Relaxed structures: TaRh2

The crystal structure of TaRh2 was changed from Pnma to C2/m, Cmcm or I41/amd. The composition was held, and the atoms and the lattice relaxed within each structure's symmetry.

TaRh2 (Pnma), relaxed in r2SCAN (VASP):
{"group": "Pnma", "cell": {"a": 5.476, "b": 4.014, "c": 8.22}, "sites": [["Rh", "4c", 0.088, 0.25, 0.2319], ["Rh", "4c", 0.1473, 0.25, 0.5737], ["Ta", "4c", 0.1638, 0.25, 0.8972]]}

TaRh2 (Pnma), relaxed in PBEsol (VASP):
{"group": "Pnma", "cell": {"a": 5.458, "b": 3.944, "c": 8.231}, "sites": [["Rh", "4c", 0.0981, 0.25, 0.2378], ["Rh", "4c", 0.1446, 0.25, 0.5756], ["Ta", "4c", 0.1593, 0.25, 0.8984]]}

TaRh2 (C2/m), relaxed in r2SCAN (VASP):
{"group": "C2/m", "cell": {"a": 8.646, "b": 3.946, "c": 5.47, "beta": 104.47}, "sites": [["Rh", "2a", 0, 0, 0], ["Rh", "2c", 0, 0, 0.5], ["Rh", "4i", 0.1739, 0.5, 0.3102], ["Ta", "4i", 0.1475, 0.5, 0.8017]]}

TaRh2 (C2/m), relaxed in PBEsol (VASP):
{"group": "C2/m", "cell": {"a": 8.605, "b": 3.925, "c": 5.434, "beta": 104.82}, "sites": [["Rh", "2a", 0, 0, 0], ["Rh", "2c", 0, 0, 0.5], ["Rh", "4i", 0.1732, 0.5, 0.3126], ["Ta", "4i", 0.1482, 0.5, 0.8029]]}

TaRh2 (Cmcm), relaxed in r2SCAN (VASP):
{"group": "Cmcm", "cell": {"a": 3.807, "b": 12.047, "c": 3.936}, "sites": [["Rh", "4c", 0, 0.2506, 0.25], ["Rh", "4c", 0, 0.4195, 0.75], ["Ta", "4c", 0, 0.0979, 0.75]]}

TaRh2 (Cmcm), relaxed in PBEsol (VASP):
{"group": "Cmcm", "cell": {"a": 3.804, "b": 11.948, "c": 3.898}, "sites": [["Rh", "4c", 0, 0.2496, 0.25], ["Rh", "4c", 0, 0.4188, 0.75], ["Ta", "4c", 0, 0.097, 0.75]]}

TaRh2 (I41/amd), relaxed in r2SCAN (VASP):
{"group": "I4_1/amd", "origin": 2, "cell": {"a": 3.859, "c": 24.096}, "sites": [["Rh", "8e", 0, 0.25, 0.1256], ["Rh", "8e", 0, 0.25, 0.7918], ["Ta", "8e", 0, 0.25, 0.298]]}

TaRh2 (I41/amd), relaxed in PBEsol (VASP):
{"group": "I4_1/amd", "origin": 2, "cell": {"a": 3.839, "c": 23.924}, "sites": [["Rh", "8e", 0, 0.25, 0.1242], ["Rh", "8e", 0, 0.25, 0.2919], ["Ta", "8e", 0, 0.25, 0.7978]]}
